Relaxed structures: V3Si

In V3Si, one Si atom in 8 was replaced by Zn or Ga. All runs used one cell of 32 atoms, in which the atoms and the lattice relaxed.

V3Si (C2), relaxed in r2SCAN:
{"group": "C2", "cell": {"a": 10.518, "b": 9.343, "c": 4.833, "beta": 117.34}, "sites": [["Si", "2b", 0, 0.2878, 0.5], ["Si", "2b", 0, 0.7122, 0.5], ["Si", "4c", 0.2122, 0.5, 0.2123], ["V", "2a", 0, 0.3509, 0], ["V", "2a", 0, 0.6491, 0], ["V", "4c", 0.0826, 0.9174, 0.8527], ["V", "4c", 0.0826, 0.0826, 0.3122], ["V", "4c", 0.1491, 0.5, 0.6492], ["V", "4c", 0.218, 0.782, 0.4493], ["V", "4c", 0.218, 0.218, 0.9863]]}

V3Si (C2), relaxed in PBEsol:
{"group": "C2", "cell": {"a": 10.463, "b": 9.294, "c": 4.806, "beta": 117.34}, "sites": [["Si", "2b", 0, 0.2877, 0.5], ["Si", "2b", 0, 0.7123, 0.5], ["Si", "4c", 0.2123, 0.5, 0.2123], ["V", "2a", 0, 0.3507, 0], ["V", "2a", 0, 0.6493, 0], ["V", "4c", 0.0819, 0.9181, 0.852], ["V", "4c", 0.082, 0.082, 0.3116], ["V", "4c", 0.1493, 0.5, 0.6494], ["V", "4c", 0.2176, 0.2176, 0.9875], ["V", "4c", 0.2176, 0.7823, 0.4475]]}

V3Si (C2), relaxed in HSEsol:
{"group": "C2", "cell": {"a": 10.374, "b": 9.207, "c": 4.779, "beta": 117.43}, "sites": [["Si", "2b", 0, 0.2874, 0.5], ["Si", "2b", 0, 0.7126, 0.5], ["Si", "4c", 0.2126, 0.5, 0.2125], ["V", "2a", 0, 0.3509, 0], ["V", "2a", 0, 0.6491, 0], ["V", "4c", 0.0808, 0.0809, 0.311], ["V", "4c", 0.0809, 0.9191, 0.8515], ["V", "4c", 0.1492, 0.5, 0.6491], ["V", "4c", 0.2203, 0.2204, 0.9902], ["V", "4c", 0.2204, 0.7796, 0.4512]]}

V3Si (C2), relaxed in HSE06:
{"group": "C2", "cell": {"a": 10.453, "b": 9.276, "c": 4.818, "beta": 117.45}, "sites": [["Si", "2b", 0, 0.2879, 0.5], ["Si", "2b", 0, 0.7122, 0.5], ["Si", "4c", 0.2122, 0.5, 0.2121], ["V", "2a", 0, 0.3502, 0], ["V", "2a", 0, 0.6497, 0], ["V", "4c", 0.0819, 0.082, 0.3118], ["V", "4c", 0.082, 0.918, 0.8528], ["V", "4c", 0.1498, 0.5, 0.6498], ["V", "4c", 0.2203, 0.2203, 0.9887], ["V", "4c", 0.2203, 0.7797, 0.4524]]}

Zn substituting for Si in V3Si (C2), 1 in 8, relaxed in r2SCAN:
32
Lattice="4.7049 -4.648 2.4352 4.6959 4.6476 -2.4183 0.0174 0.0019 9.7106" pbc="T T T"
V 2.666 2.638 -1.295
V 6.107 0.012 0.018
Si 4.693 1.987 0.007
V 0.768 -0.741 1.106
V 8.583 0.75 1.064
V 2.118 2.044 1.111
V 6.715 2.623 1.306
V 4.721 -1.415 2.399
Si 2.72 -0.021 2.41
V 4.702 1.386 2.432
Si 6.696 0 2.452
V 2.716 2.637 3.567
V 5.492 3.867 3.567
V 8.639 -0.742 3.76
V 0.854 0.754 3.807
V 7.307 2.037 3.763
V 3.266 0.005 4.836
Zn 4.714 -2.01 4.863
V 6.153 0.008 4.894
Si 4.715 1.951 4.868
V 8.606 0.789 5.995
V 6.727 2.642 6.171
V 3.915 3.862 6.169
V 4.699 -1.413 7.327
Si 2.725 -0.007 7.277
Si 6.696 -0.016 7.31
V 4.715 1.39 7.299
V 6.745 -2.632 8.425
Si 4.712 -1.962 9.718
V 3.305 0.014 9.705
V 5.516 -3.853 11.024
V 2.672 -2.62 11.013

Zn substituting for Si in V3Si (C2), 1 in 8, relaxed in PBEsol:
32
Lattice="4.6679 -4.631 2.4154 4.6637 4.631 -2.4072 0.0084 0.0009 9.6468" pbc="T T T"
V 2.639 2.619 -1.294
V 6.064 0.007 0.013
Si 4.664 1.977 0.003
V 0.752 -0.735 1.102
V 8.541 0.737 1.07
V 2.091 2.038 1.097
V 6.681 2.609 1.3
V 4.68 -1.411 2.385
Si 2.696 -0.016 2.395
Si 6.645 -0.002 2.431
V 4.667 1.387 2.412
V 2.672 2.62 3.527
V 5.437 3.866 3.539
V 8.584 -0.734 3.724
V 7.256 2.031 3.735
V 0.813 0.739 3.762
Zn 4.674 -1.987 4.827
V 3.239 0.015 4.806
Si 4.672 1.955 4.83
V 6.1 0.019 4.851
V 8.55 0.77 5.95
V 6.682 2.627 6.133
V 3.896 3.862 6.123
Si 2.698 -0.005 7.228
V 4.673 1.388 7.243
V 4.66 -1.41 7.268
Si 6.641 -0.016 7.254
V 6.694 -2.621 8.355
Si 4.669 -1.96 9.65
V 3.273 0.011 9.639
V 5.451 -3.859 10.943
V 2.644 -2.615 10.947

Zn substituting for Si in V3Si (C2), 1 in 8, relaxed in HSEsol (doubtful: the cells may differ in a second way, such as a distortion that only some of them made, so their differences needn't come from the stated change):
32
Lattice="4.6086 -4.5803 2.4132 4.6187 4.5902 -2.4136 -0.0007 -0.0031 9.6477" pbc="T T T"
V 2.567 2.551 -1.292
V 6.024 0.039 -0.003
V 3.205 0.055 -0.013
Si 4.629 1.993 -0.003
V 8.529 0.652 1.014
V 0.682 -0.647 1.054
V 2.142 2.081 1.093
V 4.635 -1.399 2.38
Si 2.661 -0.008 2.387
Si 6.585 0.017 2.411
V 4.617 1.396 2.399
V 2.619 2.586 3.532
V 5.374 3.792 3.59
V 2.064 -2.051 3.712
V 7.132 2.062 3.715
V 8.535 -0.653 3.763
V 0.769 0.655 3.821
Zn 4.632 -1.997 4.827
V 3.135 -0.02 4.803
V 6.081 -0.002 4.839
Si 4.597 1.883 4.829
V 8.417 0.804 5.985
V 6.58 2.604 6.123
V 3.819 3.79 6.066
Si 2.671 -0.014 7.229
Si 6.532 -0.001 7.243
V 4.603 1.409 7.247
V 4.598 -1.419 7.271
V 6.594 -2.593 8.365
Si 4.599 -1.896 9.65
V 5.39 -3.783 10.892
V 2.619 -2.601 10.954

Zn substituting for Si in V3Si (C2), 1 in 8, relaxed in HSE06 (doubtful: the cells may differ in a second way, such as a distortion that only some of them made, so their differences needn't come from the stated change):
32
Lattice="4.6475 -4.5972 2.4264 4.6712 4.6243 -2.4202 0.0061 0.017 9.7258" pbc="T T T"
V 2.6 2.569 -1.286
V 6.072 0.037 0
Si 4.667 1.997 -0.001
V 0.677 -0.64 1.095
V 8.616 0.665 1.052
V 2.154 2.08 1.131
V 6.711 2.591 1.303
V 4.685 -1.408 2.383
Si 2.704 -0.018 2.395
Si 6.643 0.025 2.432
V 4.672 1.412 2.417
V 2.69 2.646 3.592
V 5.449 3.839 3.582
V 7.21 2.076 3.747
V 8.559 -0.705 3.779
V 0.894 0.751 3.852
V 3.143 0.026 4.833
Zn 4.651 -1.973 4.858
V 6.162 0.017 4.897
Si 4.679 1.921 4.867
V 8.505 0.844 6.007
V 3.862 3.824 6.131
V 6.649 2.658 6.196
Si 2.694 0.005 7.284
Si 6.609 0.035 7.314
V 4.649 1.437 7.304
V 4.641 -1.398 7.351
V 6.66 -2.558 8.449
Si 4.636 -1.894 9.728
V 3.234 0.066 9.705
V 5.457 -3.771 10.992
V 2.656 -2.606 11.056

Ga substituting for Si in V3Si (C2), 1 in 8, relaxed in r2SCAN:
32
Lattice="4.6891 -4.6676 2.4282 4.686 4.668 -2.4215 0.0069 0.0005 9.7002" pbc="T T T"
V 2.651 2.639 -1.299
V 6.087 0.003 0.007
Si 4.686 1.984 0
V 0.765 -0.759 1.11
V 8.58 0.734 1.073
V 2.101 2.051 1.109
V 6.708 2.635 1.301
V 3.926 3.907 1.31
V 4.699 -1.4 2.397
Si 2.703 -0.008 2.415
Si 6.678 0.001 2.435
V 4.689 1.392 2.425
V 2.683 2.646 3.554
V 5.465 3.888 3.564
V 7.287 2.048 3.746
V 0.812 0.738 3.783
V 3.254 0.022 4.84
Ga 4.694 -1.995 4.852
V 6.128 0.024 4.869
Si 4.694 1.968 4.857
V 8.59 0.781 5.976
V 6.718 2.647 6.16
V 3.909 3.885 6.152
V 4.683 -1.402 7.31
Si 2.707 0 7.274
Si 6.675 -0.008 7.288
V 4.694 1.395 7.282
V 6.724 -2.638 8.404
Si 4.69 -1.979 9.704
V 3.293 0.007 9.697
V 5.477 -3.886 11.009
V 2.655 -2.635 11.005

Ga substituting for Si in V3Si (C2), 1 in 8, relaxed in PBEsol:
32
Lattice="4.6626 -4.6445 2.4114 4.6611 4.6447 -2.4081 0.0033 0.0005 9.64" pbc="T T T"
V 2.637 2.626 -1.298
V 6.055 0.001 0.006
Si 4.661 1.974 -0.001
V 0.755 -0.751 1.105
V 8.541 0.727 1.07
V 2.081 2.037 1.093
V 6.671 2.625 1.299
V 3.91 3.894 1.301
V 4.672 -1.395 2.382
Si 2.687 -0.008 2.399
Si 6.641 0.001 2.419
V 4.662 1.388 2.409
V 2.664 2.633 3.521
V 5.426 3.877 3.537
V 7.252 2.036 3.727
V 0.795 0.73 3.752
Ga 4.666 -1.983 4.82
V 3.235 0.023 4.81
V 6.092 0.025 4.835
Si 4.666 1.962 4.824
V 8.549 0.768 5.936
V 6.68 2.634 6.127
V 3.895 3.874 6.114
Si 2.688 0 7.228
Si 6.637 -0.008 7.24
V 4.665 1.388 7.235
V 4.655 -1.396 7.26
V 6.684 -2.626 8.342
Si 4.661 -1.971 9.642
V 3.271 0.005 9.635
V 5.434 -3.877 10.938
V 2.64 -2.625 10.943

Ga substituting for Si in V3Si (C2), 1 in 8, relaxed in HSE06 (doubtful: the cells may differ in a second way, such as a distortion that only some of them made, so their differences needn't come from the stated change):
32
Lattice="4.6323 -4.6172 2.4224 4.665 4.6507 -2.421 0.0014 0.0064 9.6992" pbc="T T T"
V 2.583 2.568 -1.287
Si 4.664 1.994 -0.008
V 0.671 -0.662 1.101
V 8.611 0.665 1.07
V 2.158 2.104 1.128
V 6.698 2.613 1.299
V 3.9 3.888 1.331
V 4.659 -1.386 2.387
Si 2.681 0.001 2.401
Si 6.628 0.026 2.415
V 4.66 1.412 2.412
V 2.652 2.638 3.57
V 5.432 3.863 3.574
V 7.198 2.09 3.729
V 0.839 0.725 3.837
Ga 4.656 -1.974 4.85
V 3.176 0.027 4.825
V 6.119 0.036 4.858
Si 4.659 1.947 4.851
V 8.496 0.831 5.98
V 6.648 2.669 6.175
V 4.638 -1.392 7.313
Si 2.684 0.004 7.265
Si 6.596 0.04 7.278
V 4.635 1.433 7.275
V 6.658 -2.563 8.421
V 8.489 -0.766 8.533
Si 4.623 -1.919 9.699
V 6.058 0.035 9.688
V 3.236 0.051 9.681
V 5.426 -3.804 10.966
V 2.646 -2.626 11.031
